Relaxed structures: MgAu2Bi

Films of MgAu2Bi with (110) faces were cut to different thicknesses. Each has the bulk's composition, and bare surfaces. Indices refer to the conventional cell of the ordered crystal (P4/mmm). The in-plane lattice was held at the bulk's, and all atoms relaxed.

The (110) surface of MgAu2Bi (P4/mmm), 4.8 Å film, relaxed in r2SCAN:
8
Lattice="7.0194 0 0 0 4.8752 0 0 0 15.4195" pbc="T T F"
Mg 0 2.438 6.336
Bi 3.51 2.438 6.572
Au 1.386 0 6.715
Au 5.633 0 6.715
Au 1.386 2.438 8.705
Au 5.633 2.438 8.705
Bi 3.51 0 8.848
Mg 0 0 9.083

The (110) surface of MgAu2Bi (P4/mmm), 4.8 Å film, relaxed in PBEsol:
8
Lattice="6.9418 0 0 0 4.8386 0 0 0 15.4195" pbc="T T F"
Mg 0 2.419 6.305
Bi 3.471 2.419 6.552
Au 1.387 0 6.746
Au 5.555 0 6.746
Au 1.387 2.419 8.674
Au 5.555 2.419 8.674
Bi 3.471 0 8.867
Mg 0 0 9.115

The (110) surface of MgAu2Bi (P4/mmm), 7.3 Å film, relaxed in r2SCAN:
12
Lattice="7.0194 0 0 0 4.8752 0 0 0 17.839" pbc="T T F"
Bi 3.51 2.438 6.405
Au 1.429 0 6.591
Au 5.591 0 6.591
Mg 0 2.438 6.561
Mg 0 0 8.919
Bi 3.51 0 8.919
Au 1.483 2.438 8.919
Au 5.537 2.438 8.919
Au 1.429 0 11.247
Au 5.591 0 11.247
Mg 0 2.438 11.278
Bi 3.51 2.438 11.434

The (110) surface of MgAu2Bi (P4/mmm), 7.3 Å film, relaxed in PBEsol:
12
Lattice="6.9418 0 0 0 4.8386 0 0 0 17.839" pbc="T T F"
Bi 3.471 2.419 6.426
Au 1.432 0 6.612
Au 5.51 0 6.612
Mg 0 2.419 6.556
Mg 0 0 8.919
Bi 3.471 0 8.919
Au 1.488 2.419 8.919
Au 5.454 2.419 8.919
Au 1.432 0 11.227
Au 5.51 0 11.227
Mg 0 2.419 11.283
Bi 3.471 2.419 11.413

The (110) surface of MgAu2Bi (P4/mmm), 9.7 Å film, relaxed in r2SCAN:
16
Lattice="7.0194 0 0 0 4.8752 0 0 0 20.2585" pbc="T T F"
Mg 0 2.438 6.395
Bi 3.51 2.438 6.423
Au 1.396 0 6.632
Au 5.623 0 6.632
Au 1.444 2.438 8.75
Au 5.576 2.438 8.75
Bi 3.51 0 8.85
Mg 0 0 9.072
Mg 0 2.438 11.187
Bi 3.51 2.438 11.408
Au 1.444 0 11.508
Au 5.576 0 11.508
Au 1.396 2.438 13.627
Au 5.623 2.438 13.627
Bi 3.51 0 13.835
Mg 0 0 13.863

The (110) surface of MgAu2Bi (P4/mmm), 9.7 Å film, relaxed in PBEsol:
16
Lattice="6.9418 0 0 0 4.8386 0 0 0 20.2585" pbc="T T F"
Mg 0 2.419 6.344
Bi 3.471 2.419 6.444
Au 1.396 0 6.689
Au 5.546 0 6.689
Au 1.437 2.419 8.701
Au 5.505 2.419 8.701
Bi 3.471 0 8.9
Mg 0 0 9.111
Mg 0 2.419 11.147
Bi 3.471 2.419 11.359
Au 1.437 0 11.558
Au 5.505 0 11.558
Au 1.396 2.419 13.569
Au 5.546 2.419 13.569
Bi 3.471 0 13.815
Mg 0 0 13.914

The (110) surface of MgAu2Bi (P4/mmm), 12.1 Å film, relaxed in r2SCAN:
20
Lattice="7.0194 0 0 0 4.8752 0 0 0 22.6779" pbc="T T F"
Mg 0 2.438 6.496
Bi 3.51 2.438 6.495
Au 1.4 0 6.591
Au 5.619 0 6.591
Bi 3.51 0 8.836
Au 1.431 2.438 8.892
Au 5.588 2.438 8.892
Mg 0 0 8.973
Au 1.444 0 11.339
Au 5.575 0 11.339
Mg 0 2.438 11.339
Bi 3.51 2.438 11.339
Mg 0 0 13.704
Bi 3.51 0 13.842
Au 1.431 2.438 13.786
Au 5.588 2.438 13.786
Au 1.4 0 16.087
Au 5.619 0 16.087
Mg 0 2.438 16.182
Bi 3.51 2.438 16.183

The (110) surface of MgAu2Bi (P4/mmm), 12.1 Å film, relaxed in PBEsol:
20
Lattice="6.9418 0 0 0 4.8386 0 0 0 22.6779" pbc="T T F"
Mg 0 2.419 6.477
Bi 3.471 2.419 6.529
Au 1.409 0 6.645
Au 5.533 0 6.645
Bi 3.471 0 8.91
Au 1.431 2.419 8.866
Au 5.511 2.419 8.866
Mg 0 0 8.997
Au 1.45 0 11.339
Au 5.492 0 11.339
Mg 0 2.419 11.339
Bi 3.471 2.419 11.339
Mg 0 0 13.681
Bi 3.471 0 13.768
Au 1.431 2.419 13.812
Au 5.511 2.419 13.812
Au 1.409 0 16.033
Au 5.533 0 16.033
Bi 3.471 2.419 16.149
Mg 0 2.419 16.201
